Relaxed structures: Ba4CaF10

One point defect at a time was put into Ba4CaF10: F vacancy (7-fold site); Ba vacancy; Ca-on-Ba antisite. The perfect cell has 30 atoms. Its lattice was held, and the atoms relaxed.

Ba4CaF10 (I4/m), relaxed in PBEsol:
{"group": "I4/m", "cell": {"a": 9.475, "c": 6.01}, "sites": [["Ba", "8h", 0.1017, 0.2958, 0.5], ["Ca", "2a", 0, 0, 0], ["F", "4d", 0, 0.5, 0.25], ["F", "16i", 0.0942, 0.812, 0.2335]]}

Ba4CaF10 (I4/m), relaxed in r2SCAN:
{"group": "I4/m", "cell": {"a": 9.549, "c": 6.061}, "sites": [["Ba", "8h", 0.1019, 0.2956, 0.5], ["Ca", "2a", 0, 0, 0], ["F", "4d", 0, 0.5, 0.25], ["F", "16i", 0.0938, 0.8126, 0.2325]]}

Ba4CaF10 (I4/m), relaxed in r2SCAN+D3(BJ)-ATM:
{"group": "I4/m", "cell": {"a": 9.524, "c": 6.046}, "sites": [["Ba", "8h", 0.1019, 0.2955, 0.5], ["Ca", "2a", 0, 0, 0], ["F", "4d", 0, 0.5, 0.25], ["F", "16i", 0.0937, 0.8127, 0.2324]]}

A neutral F vacancy (7-fold site) in Ba4CaF10 (I4/m), 30-atom cell, spin-polarized, relaxed in HSE06:
29
Lattice="-4.789 4.789 3.0371 4.789 4.789 3.0371 0 9.578 -6.0742" pbc="T T T"
F -0.904 11.412 -4.658
Ba 0.988 12.424 -3.065
Ba -0.934 6.765 -3.043
Ba -2.814 10.546 -3.04
F -3.845 12.546 -1.608
F 3.026 13.498 -1.625
F -3.009 15.252 -1.641
F -0.002 4.806 -1.523
F 0.021 14.356 -1.53
F 0.942 7.86 -1.396
F -1.806 8.648 -1.394
F -0.829 11.326 -1.428
Ba 1.931 5.782 0.011
Ba -1.914 13.376 -0.024
Ca -0.082 9.533 0.068
F 0.862 7.777 1.447
F -1.841 8.662 1.445
F 1.788 10.479 1.365
F -0.933 11.353 1.426
F -0.02 4.814 1.507
F 0.03 14.351 1.522
F 2.98 3.9 1.605
F -2.999 5.692 1.603
F 3.87 6.597 1.616
Ca -4.788 4.79 3.035
Ba 2.824 8.613 3.028
Ba 0.956 12.399 3.03
Ba -0.991 6.736 3.059
F 0.902 7.776 4.66

A neutral F vacancy (7-fold site) in Ba4CaF10 (I4/m), 30-atom cell, spin-polarized, relaxed in PBEsol:
29
Lattice="-4.7374 4.7374 3.0049 4.7374 4.7374 3.0049 0 9.4747 -6.0099" pbc="T T T"
F -0.893 11.283 -4.612
Ba -0.92 6.695 -3.005
Ba -2.785 10.432 -3.008
Ba 0.976 12.291 -3.036
F -3.808 12.414 -1.594
F 2.988 13.347 -1.61
F -2.978 15.085 -1.621
F -0.001 4.753 -1.506
F 0.021 14.2 -1.515
F 0.934 7.778 -1.381
F -1.786 8.56 -1.377
F -0.817 11.207 -1.416
Ba 1.91 5.722 0.012
Ba -1.89 13.227 -0.026
Ca -0.081 9.431 0.07
F 1.774 10.367 1.349
F 0.85 7.694 1.431
F -1.824 8.571 1.432
F -0.919 11.232 1.409
F -0.02 4.76 1.492
F 0.026 14.201 1.509
F 2.948 3.861 1.589
F -2.966 5.627 1.59
F 3.832 6.524 1.6
Ba -0.982 6.663 3.028
Ba 2.793 8.52 2.995
Ba 0.946 12.265 2.999
F 0.891 7.69 4.61
Ca 0 9.473 6.007

A neutral F vacancy (7-fold site) in Ba4CaF10 (I4/m), 30-atom cell, spin-polarized, relaxed in r2SCAN:
29
Lattice="-4.7745 4.7745 3.0303 4.7745 4.7745 3.0303 0 9.549 -6.0606" pbc="T T T"
F -0.891 11.37 -4.656
Ba 0.99 12.382 -3.056
Ba -0.934 6.746 -3.039
Ba -2.802 10.518 -3.032
F -3.845 12.52 -1.615
F 3.021 13.468 -1.628
F -3.003 15.198 -1.645
F -0.004 4.789 -1.521
F 0.023 14.312 -1.525
F 0.932 7.842 -1.387
F -1.795 8.628 -1.384
F -0.822 11.288 -1.416
Ba 1.925 5.766 0.012
Ba -1.911 13.337 -0.023
Ca -0.085 9.504 0.071
F 0.851 7.759 1.437
F -1.834 8.641 1.438
F 1.778 10.441 1.355
F -0.925 11.314 1.416
F -0.02 4.797 1.506
F 0.035 14.307 1.519
F 2.978 3.896 1.608
F -2.995 5.667 1.608
F 3.865 6.57 1.62
Ba 2.813 8.584 3.022
Ba 0.955 12.356 3.025
Ba -0.99 6.716 3.054
F 0.895 7.756 4.655
Ca 0.001 9.55 6.058

A neutral F vacancy (7-fold site) in Ba4CaF10 (I4/m), 30-atom cell, spin-polarized, relaxed in r2SCAN+D3(BJ)-ATM:
29
Lattice="-4.762 4.762 3.0228 4.762 4.762 3.0228 0 9.524 -6.0455" pbc="T T T"
F -0.887 11.339 -4.644
Ba -0.935 6.727 -3.033
Ba -2.795 10.491 -3.023
Ba 0.988 12.349 -3.045
F -3.838 12.489 -1.612
F 3.011 13.433 -1.624
F -2.995 15.159 -1.64
F -0.004 4.776 -1.518
F 0.024 14.276 -1.52
F 0.927 7.823 -1.384
F -1.791 8.606 -1.381
F -0.817 11.257 -1.41
Ba 1.921 5.751 0.011
Ba -1.908 13.304 -0.022
Ca -0.082 9.48 0.068
F 1.772 10.412 1.348
F 0.85 7.739 1.432
F -1.829 8.619 1.434
F -0.922 11.285 1.412
F -0.02 4.783 1.502
F 0.035 14.269 1.516
F 2.972 3.887 1.606
F -2.986 5.651 1.605
F 3.856 6.552 1.616
Ba -0.987 6.699 3.046
Ba 2.806 8.561 3.014
Ba 0.953 12.323 3.017
F 0.892 7.736 4.644
Ca 0.001 9.525 6.043

A neutral Ba vacancy in Ba4CaF10 (I4/m), 30-atom cell, spin-polarized, relaxed in HSE06:
29
Lattice="-4.789 4.789 3.0371 4.789 4.789 3.0371 0 9.578 -6.0742" pbc="T T T"
Ca -0.185 9.601 -5.799
F -1.141 11.41 -4.665
F 1.435 10.393 -4.435
Ba 0.928 12.493 -3.042
F 0.118 4.81 -1.594
F -1.768 8.712 -1.511
F -3.987 12.482 -1.536
F 1.72 10.483 -1.365
F -1.008 11.436 -1.441
F 2.918 13.437 -1.437
F 0.028 14.289 -1.397
F 0.946 7.696 -1.247
Ba -1.785 3.804 -0.117
Ca -0.134 9.796 -0.073
Ba -1.959 13.501 -0.077
Ba 2.225 5.413 0.016
Ba -3.728 7.646 -0.005
Ba 3.737 11.468 0.006
Ba 1.84 15.359 0.009
F 1.227 7.907 0.633
F 0.15 4.566 1.243
F -1.672 8.71 1.216
F -0.869 11.444 1.393
F 1.797 10.469 1.516
F 4.01 6.623 1.598
F -0.035 14.327 1.575
F -3.096 5.281 1.737
F 3.013 3.987 1.929
F 1.038 8.26 4.722

A neutral Ba vacancy in Ba4CaF10 (I4/m), 30-atom cell, spin-polarized, relaxed in PBEsol:
29
Lattice="-4.7374 4.7374 3.0049 4.7374 4.7374 3.0049 0 9.4747 -6.0099" pbc="T T T"
F -1.096 11.295 -4.601
F 1.434 10.274 -4.39
Ba 0.898 12.336 -3.007
Ca 4.545 14.249 -2.794
F 0.082 4.739 -1.564
F -3.923 12.389 -1.594
F -1.772 8.619 -1.478
F 2.882 13.308 -1.471
F 0.897 7.641 -1.413
F 1.756 10.383 -1.372
F -0.956 11.27 -1.407
F 0.025 14.118 -1.391
Ba 2.099 5.52 -0.021
Ba -3.676 7.553 0.024
Ca -0.024 9.565 -0.048
Ba 3.753 11.379 0.012
Ba -1.94 13.295 -0.021
Ba 1.843 15.186 0.025
F 1.287 7.848 0.928
F 0.078 4.531 1.234
F -1.681 8.659 1.232
F -0.818 11.307 1.394
F 1.825 10.422 1.476
F 3.99 6.505 1.606
F -0.011 14.168 1.559
F -3.058 5.186 1.727
F 2.9 3.986 1.858
Ba 2.895 8.472 2.851
F 0.942 8.106 4.634

A neutral Ba vacancy in Ba4CaF10 (I4/m), 30-atom cell, spin-polarized, relaxed in r2SCAN:
29
Lattice="-4.7745 4.7745 3.0303 4.7745 4.7745 3.0303 0 9.549 -6.0606" pbc="T T T"
Ca -0.183 9.576 -5.796
F -1.121 11.383 -4.647
F 1.441 10.366 -4.448
Ba 0.917 12.454 -3.042
F 0.112 4.791 -1.583
F -1.765 8.693 -1.497
F -3.987 12.458 -1.534
F 1.714 10.445 -1.369
F -0.997 11.396 -1.429
F 2.903 13.409 -1.444
F 0.018 14.255 -1.4
F 0.907 7.663 -1.262
Ca -0.117 9.76 -0.068
Ba -1.961 13.454 -0.068
Ba 2.213 5.401 0.011
Ba -3.711 7.612 0.011
Ba 3.719 11.438 0.006
Ba 1.83 15.321 0.013
F 1.327 7.934 0.623
F 0.121 4.581 1.243
F -1.635 8.664 1.22
F -0.873 11.411 1.395
F 1.756 10.436 1.489
F 4.006 6.573 1.621
F -0.032 14.277 1.582
F -3.093 5.278 1.727
F 3.01 3.956 1.911
Ba 2.967 8.557 2.906
F 1.033 8.205 4.74

A neutral Ba vacancy in Ba4CaF10 (I4/m), 30-atom cell, spin-polarized, relaxed in r2SCAN+D3(BJ)-ATM:
29
Lattice="-4.762 4.762 3.0228 4.762 4.762 3.0228 0 9.524 -6.0455" pbc="T T T"
Ca -0.183 9.551 -5.783
F -1.117 11.355 -4.63
F 1.445 10.347 -4.443
Ba 0.907 12.425 -3.034
F 0.112 4.775 -1.578
F -1.764 8.672 -1.488
F -3.982 12.433 -1.53
F 1.706 10.42 -1.368
F -0.996 11.367 -1.422
F 2.889 13.376 -1.438
F 0.009 14.232 -1.403
F 0.897 7.635 -1.271
Ca -0.114 9.73 -0.065
Ba -1.959 13.421 -0.065
Ba 2.206 5.382 0.011
Ba -3.699 7.586 0.018
Ba 3.706 11.408 0.008
Ba 1.82 15.285 0.014
F 1.381 7.935 0.593
F 0.109 4.584 1.243
F -1.614 8.622 1.23
F -0.874 11.378 1.394
F 1.744 10.407 1.485
F 3.998 6.544 1.625
F -0.032 14.237 1.581
F -3.077 5.261 1.726
F 3.001 3.933 1.905
Ba 2.954 8.531 2.896
F 1.019 8.181 4.719

A neutral Ca-on-Ba antisite in Ba4CaF10 (I4/m), 30-atom cell, relaxed in HSE06:
30
Lattice="-4.789 4.789 3.0371 4.789 4.789 3.0371 0 9.578 -6.0742" pbc="T T T"
F -0.875 11.397 -4.654
Ba -2.852 10.583 -3.077
Ba 0.984 12.458 -3.079
Ba -0.97 6.755 -3.038
F 2.994 13.492 -1.657
F -2.883 15.332 -1.688
F -3.877 12.607 -1.627
F -0.06 14.559 -1.626
F -0.009 4.77 -1.517
F -0.916 11.431 -1.454
F 0.923 7.789 -1.381
F -1.798 8.683 -1.389
F 1.812 10.521 -1.435
Ba 1.934 5.714 0.04
Ba -3.795 7.594 0.035
Ca -0.014 9.534 0.048
Ba -1.931 13.44 -0.028
F 2.972 3.693 1.433
F 1.794 10.448 1.416
F -0.929 11.32 1.416
F -1.788 8.494 1.542
F 0.025 14.363 1.513
F -0.089 4.929 1.612
F 3.898 6.512 1.633
F 0.821 7.689 1.566
F -2.877 5.731 1.681
Ca -4.71 4.798 3.019
Ca -0.998 6.741 3.03
Ba 2.806 8.602 3.068
F 0.832 7.784 4.596

A neutral Ca-on-Ba antisite in Ba4CaF10 (I4/m), 30-atom cell, relaxed in PBEsol:
30
Lattice="-4.7374 4.7374 3.0049 4.7374 4.7374 3.0049 0 9.4747 -6.0099" pbc="T T T"
F -0.86 11.264 -4.612
Ba -0.958 6.683 -3.006
Ba -2.82 10.464 -3.044
Ba 0.974 12.322 -3.045
F -2.829 15.185 -1.671
F -3.835 12.477 -1.624
F 2.961 13.343 -1.635
F -0.055 14.385 -1.606
F -0.011 4.721 -1.5
F 0.912 7.704 -1.374
F -1.78 8.591 -1.369
F 1.788 10.402 -1.416
F -0.901 11.298 -1.433
Ba 1.91 5.658 0.039
Ba -3.755 7.512 0.037
Ca -0.012 9.435 0.045
Ba -1.91 13.295 -0.03
F 2.963 3.683 1.449
F 1.777 10.338 1.399
F -0.918 11.203 1.402
F 0.806 7.613 1.537
F -1.775 8.402 1.541
F 0.025 14.21 1.5
F -0.092 4.879 1.599
F 3.851 6.458 1.613
F -2.86 5.655 1.665
Ca -4.679 4.739 2.972
Ca -0.98 6.669 3.008
Ba 2.775 8.508 3.033
F 0.811 7.672 4.526

A neutral Ca-on-Ba antisite in Ba4CaF10 (I4/m), 30-atom cell, relaxed in r2SCAN:
30
Lattice="-4.7745 4.7745 3.0303 4.7745 4.7745 3.0303 0 9.549 -6.0606" pbc="T T T"
F -0.859 11.345 -4.657
Ba -2.84 10.548 -3.072
Ba 0.983 12.419 -3.073
Ba -0.966 6.738 -3.031
F 2.993 13.453 -1.66
F -2.854 15.302 -1.693
F -3.866 12.58 -1.643
F -0.058 14.507 -1.626
F -0.013 4.758 -1.513
F 0.915 7.77 -1.376
F -1.79 8.663 -1.376
F 1.796 10.481 -1.421
F -0.904 11.38 -1.439
Ba 1.925 5.701 0.042
Ba -3.783 7.567 0.037
Ca -0.014 9.508 0.048
Ba -1.927 13.401 -0.03
F 1.784 10.411 1.405
F -0.924 11.287 1.41
F 2.99 3.705 1.455
F 0.027 14.321 1.512
F -0.099 4.923 1.617
F 3.886 6.5 1.633
F 0.802 7.671 1.556
F -1.782 8.469 1.552
F -2.877 5.702 1.688
Ca -4.712 4.776 2.998
Ca -0.99 6.722 3.031
Ba 2.795 8.573 3.06
F 0.811 7.739 4.567

A neutral Ca-on-Ba antisite in Ba4CaF10 (I4/m), 30-atom cell, relaxed in r2SCAN+D3(BJ)-ATM:
30
Lattice="-4.762 4.762 3.0228 4.762 4.762 3.0228 0 9.524 -6.0455" pbc="T T T"
F -0.856 11.314 -4.645
Ba -2.832 10.521 -3.065
Ba 0.98 12.386 -3.065
Ba -0.964 6.72 -3.024
F 2.988 13.418 -1.659
F -2.848 15.26 -1.689
F -3.856 12.545 -1.638
F -0.059 14.469 -1.623
F -0.013 4.745 -1.509
F 0.911 7.75 -1.37
F -1.787 8.641 -1.375
F 1.79 10.453 -1.417
F -0.9 11.347 -1.432
Ba 1.92 5.687 0.042
Ba -3.773 7.547 0.036
Ca -0.017 9.484 0.048
Ba -1.922 13.365 -0.029
F 2.982 3.694 1.449
F 1.778 10.382 1.4
F -0.921 11.261 1.407
F -1.775 8.452 1.543
F 0.028 14.284 1.509
F -0.1 4.909 1.613
F 3.878 6.482 1.63
F 0.798 7.648 1.554
F -2.865 5.691 1.686
Ca -4.698 4.764 2.992
Ca -0.987 6.705 3.021
Ba 2.788 8.55 3.052
F 0.808 7.72 4.557
